Relaxed structures: ZrSi2O6

Biaxial strain was applied to ZrSi2O6 in the (100) plane. Positive strain is tensile. Indices refer to the conventional cell of the ordered crystal (C222). The atoms and the rest of the lattice relaxed, so that the only stress is the imposed one.

ZrSi2O6 (C222), -1.5% biaxial strain in the (100) plane, relaxed in PBEsol (VASP):
{"group": "C222", "cell": {"a": 5.266, "b": 9.77, "c": 5.921}, "sites": [["O", "4g", 0, 0.226, 0], ["O", "8l", 0.2111, 0.3844, 0.6891], ["Si", "4k", 0.25, 0.25, 0.8459], ["Zr", "2c", 0, 0.5, 0.5]]}

ZrSi2O6 (C222), -3% biaxial strain in the (100) plane, relaxed in PBEsol (VASP):
{"group": "C222", "cell": {"a": 5.341, "b": 9.622, "c": 5.831}, "sites": [["O", "4g", 0, 0.2286, 0], ["O", "8l", 0.2163, 0.3866, 0.6893], ["Si", "4k", 0.25, 0.25, 0.8475], ["Zr", "2c", 0, 0.5, 0.5]]}

ZrSi2O6 (C222), -4.5% biaxial strain in the (100) plane, relaxed in PBEsol (VASP):
{"group": "C222", "cell": {"a": 5.413, "b": 9.473, "c": 5.74}, "sites": [["O", "4g", 0, 0.2314, 0], ["O", "8l", 0.2214, 0.3891, 0.6896], ["Si", "4k", 0.25, 0.25, 0.849], ["Zr", "2c", 0, 0.5, 0.5]]}

ZrSi2O6 (C222), -4.5% biaxial strain in the (100) plane, other dimensions held, relaxed in PBEsol (VASP):
{"group": "C222", "cell": {"a": 5.188, "b": 9.473, "c": 5.74}, "sites": [["O", "4g", 0, 0.2388, 0], ["O", "8l", 0.237, 0.3896, 0.6822], ["Si", "4k", 0.25, 0.25, 0.8401], ["Zr", "2c", 0, 0.5, 0.5]]}
